Relaxed structures: TaSe2

In TaSe2, one Se atom in 16 was replaced by S or As. All runs used one cell of 24 atoms, in which the atoms and the lattice relaxed.

S substituting for Se in TaSe2 (P63/mmc), 1 in 16, relaxed in PBE+D3(BJ) (GPAW):
{"group": "P3m1", "cell": {"a": 6.83, "c": 12.631}, "sites": [["S", "1a", 0, 0, 0.8742], ["Se", "1a", 0, 0, 0.6136], ["Se", "1c", "2/3", "1/3", 0.1162], ["Se", "1c", "2/3", "1/3", 0.383], ["Se", "3d", 0.0011, 0.5005, 0.884], ["Se", "3d", 0.0016, 0.5008, 0.6195], ["Se", "3d", 0.1665, 0.3331, 0.116], ["Se", "3d", 0.1668, 0.3336, 0.3829], ["Ta", "1a", 0, 0, 0.2495], ["Ta", "1c", "2/3", "1/3", 0.7516], ["Ta", "3d", 0, 0.5, 0.2495], ["Ta", "3d", 0.1615, 0.323, 0.7521]]}
